Relaxed structures: SrMg2N2

Films of SrMg2N2 with (11-20) faces were cut to different thicknesses. Each has the bulk's composition, and bare surfaces. Indices refer to the conventional cell of the ordered crystal (P-3m1). The in-plane lattice was held at the bulk's, and all atoms relaxed.

The (11-20) surface of SrMg2N2 (P-3m1), 3.6 Å film, relaxed in PBE (VASP):
10
Lattice="6.397 0 0 0 6.3038 0 0 0 14.8198" pbc="T T F"
Sr 3.199 3.152 6.546
Mg 0.758 0.973 6.602
Mg 5.639 5.33 6.602
N 4.983 0.94 6.775
N 1.414 5.364 6.775
N 1.414 2.212 8.045
N 4.983 4.092 8.045
Mg 5.639 2.178 8.218
Mg 0.758 4.125 8.218
Sr 3.199 0 8.273

The (11-20) surface of SrMg2N2 (P-3m1), 5.5 Å film, relaxed in PBE (VASP):
15
Lattice="6.397 0 0 0 6.3038 0 0 0 16.6396" pbc="T T F"
Sr 3.199 3.152 6.383
N 5.061 1.055 6.63
N 1.336 5.249 6.63
Mg 0.765 0.956 6.67
Mg 5.632 5.348 6.67
Sr 3.199 0 8.32
N 1.554 2.142 8.32
Mg 5.453 2.152 8.32
Mg 0.944 4.152 8.32
N 4.843 4.162 8.32
Mg 0.765 0.956 9.97
N 5.061 1.055 10.01
N 1.336 5.249 10.01
Mg 5.632 5.348 9.97
Sr 3.199 3.152 10.256

The (11-20) surface of SrMg2N2 (P-3m1), 7.3 Å film, relaxed in PBE (VASP):
20
Lattice="6.397 0 0 0 6.3038 0 0 0 18.4593" pbc="T T F"
Sr 3.199 3.152 6.458
Mg 0.72 0.994 6.661
N 5.038 1.012 6.71
N 1.359 5.292 6.71
Mg 5.677 5.31 6.661
Sr 3.199 0 8.155
N 1.47 2.137 8.239
N 4.927 4.166 8.239
Mg 5.481 2.136 8.397
Mg 0.916 4.168 8.397
Mg 0.916 1.016 10.062
Mg 5.481 5.288 10.062
N 4.927 1.015 10.22
N 1.47 5.289 10.22
Sr 3.199 3.152 10.304
N 1.359 2.14 11.749
N 5.038 4.164 11.749
Mg 5.677 2.158 11.799
Mg 0.72 4.146 11.799
Sr 3.199 0 12.001
